Relaxed structures: K2NaMnF6

Biaxial strain was applied to K2NaMnF6 in the (001) plane. Positive strain is tensile. The atoms and the rest of the lattice relaxed, so that the only stress is the imposed one.

K2NaMnF6 (I4/mmm), spin-polarized, relaxed in PBE (GPAW):
{"group": "I4/mmm", "cell": {"a": 5.878, "c": 8.799}, "sites": [["F", "4e", 0, 0, 0.2427], ["F", "8h", 0.227, 0.227, 0], ["K", "4d", 0, 0.5, 0.25], ["Mn", "2a", 0, 0, 0], ["Na", "2b", 0, 0, 0.5]]}

K2NaMnF6 (I4/mmm), -2.4% biaxial strain in the (001) plane, spin-polarized, relaxed in PBE (GPAW):
{"group": "I4/mmm", "cell": {"a": 5.737, "c": 8.936}, "sites": [["F", "4e", 0, 0, 0.2412], ["F", "8h", 0.2305, 0.2305, 0], ["K", "4d", 0, 0.5, 0.25], ["Mn", "2a", 0, 0, 0], ["Na", "2b", 0, 0, 0.5]]}

K2NaMnF6 (I4/mmm), -1.2% biaxial strain in the (001) plane, spin-polarized, relaxed in PBE (GPAW):
{"group": "I4/mmm", "cell": {"a": 5.808, "c": 8.864}, "sites": [["F", "4e", 0, 0, 0.242], ["F", "8h", 0.2288, 0.2288, 0], ["K", "4d", 0, 0.5, 0.25], ["Mn", "2a", 0, 0, 0], ["Na", "2b", 0, 0, 0.5]]}

K2NaMnF6 (I4/mmm), +1.2% biaxial strain in the (001) plane, spin-polarized, relaxed in PBE (GPAW):
{"group": "I4/mmm", "cell": {"a": 5.949, "c": 8.741}, "sites": [["F", "4e", 0, 0, 0.2434], ["F", "8h", 0.2252, 0.2252, 0], ["K", "4d", 0, 0.5, 0.25], ["Mn", "2a", 0, 0, 0], ["Na", "2b", 0, 0, 0.5]]}

K2NaMnF6 (I4/mmm), +2.4% biaxial strain in the (001) plane, spin-polarized, relaxed in PBE (GPAW):
{"group": "I4/mmm", "cell": {"a": 6.019, "c": 8.688}, "sites": [["F", "4e", 0, 0, 0.244], ["F", "8h", 0.2233, 0.2233, 0], ["K", "4d", 0, 0.5, 0.25], ["Mn", "2a", 0, 0, 0], ["Na", "2b", 0, 0, 0.5]]}

K2NaMnF6 (I4/mmm), +2.4% biaxial strain in the (001) plane, other dimensions held, spin-polarized, relaxed in PBE (GPAW):
{"group": "I4/mmm", "cell": {"a": 6.019, "c": 8.799}, "sites": [["F", "4e", 0, 0, 0.2432], ["F", "8h", 0.2231, 0.2231, 0], ["K", "4d", 0, 0.5, 0.25], ["Mn", "2a", 0, 0, 0], ["Na", "2b", 0, 0, 0.5]]}
